MoPt4RuAl2 (P4/mmm)

MoPt4RuAl2 was derived from MoPt4CuAl2 (P4/mmm; itself made from Pt2CuAl by substitution) by replacing Cu by Ru.

How was it computed?
We optimised the atoms and lattice with plane-wave LDA in GPAW, keeping the symmetry. For comparison we relaxed it with the machine-learned potential SevenNet-l3i5.

Computing times, on virtual CPUs of a shared server
Method | k-points | Work | Runs | Total CPU time
LDA (GPAW) | 9×9×5 | 4 cells of 8 atoms, relaxed | 30 | 65 min
SevenNet-l3i5 | n/a | 4 cells of 8 atoms, relaxed, some with phonons and elastic constants | 70 | 1.1 min
This crystal was computed as one of a series. A total includes any relaxation, mostly from another method's geometry, and further runs for band edges, spin states, other properties or references, whose cells and meshes can differ.

A machine-learned potential finds that this structure, once disturbed, distorts and gains at least 86 meV per atom. The density of states is a broadened average over interpolated bands, and can be 20% or more from the value at the Fermi level itself.

Where are the atoms?
data_MoPt4RuAl2
_symmetry_space_group_name_H-M 'P4/mmm'
_symmetry_Int_Tables_number 123
_cell_length_a 3.782
_cell_length_b 3.782
_cell_length_c 7.938
_cell_angle_alpha 90
_cell_angle_beta 90
_cell_angle_gamma 90
loop_
_atom_site_label
_atom_site_fract_x
_atom_site_fract_y
_atom_site_fract_z
Al1 0 0 0
Al2 0 0 0.5
Ru1 0.5 0.5 0.5
Mo1 0.5 0.5 0
Pt1 0 0.5 0.2492

What is known of its stability?
At 0 K, SevenNet-l3i5 finds it unstable, with imaginary vibration in a supercell of 32 atoms (down to 66i cm⁻¹).

What does the calculation predict?
Property | LDA | SevenNet-l3i5
Formation energy (eV/atom) | −0.406 | −0.513
Volume per atom (Å³) | 14.20 | 14.87
Bulk modulus (GPa) | n/a | 233
Density of states at E_F (states/eV per atom) | 0.75 | n/a

It has no band gap in LDA, and the states at the Fermi level are mainly Pt d, Ru d and Mo d.